Computed properties of V2WMoO8 (P-6m2)

This crystal was modelled from V2WMoS8 (P-6m2; itself made from MoS2 by substitution) by replacing S by O.

We optimised the atoms and lattice with plane-wave rev-vdW-DF2 in VASP, keeping the symmetry. We then ran LDA+U (GPAW; U = 3.25 eV on V 3d) on the result.

Computing times, on virtual CPUs of a shared server
Method | k-points | One run
rev-vdW-DF2 (VASP) | 14×14×2 | not given
LDA+U (GPAW) | 14×14×2 | 6.7 min on 6 CPUs
One run is the wall time to compute the 12-atom cell from scratch, at fixed geometry with those k-points, plus any analysis of its bands, orbitals and charges, which differs between methods.

The density of states is a broadened average over interpolated bands, and can be 20% or more from the value at the Fermi level itself. rev-vdW-DF2 often misses the gap of magnetic compounds like this one. The spins were started parallel, and another order may lie lower.

The crystal is hexagonal (P-6m2). Its primitive cell in fractional coordinates:
a, b, c = 2.788, 2.788, 19.613 Å; α, β, γ = 90°, 90°, 120°
O 0.3333 0.6667 0.9374
O 0 0 0.8077
O 0.3333 0.6667 0.0626
O 0 0 0.6931
O 0.3333 0.6667 0.4366
O 0 0 0.3069
O 0.3333 0.6667 0.5634
O 0 0 0.1923
V 0.3333 0.6667 0.7505
V 0.3333 0.6667 0.2495
Mo 0 0 0
W 0 0 0.5

Property | rev-vdW-DF2 | LDA+U
Formation energy (eV/atom) | −2.166 | n/a
Spin moment per atom (μB) | 0.10 | 0.18
Volume per atom (Å³) | 11.00 | n/a
Density of states within 0.4 eV of E_F (states/eV per atom) | 0.27 | 0.08

It has no band gap in rev-vdW-DF2, and the states at the Fermi level are mainly V d.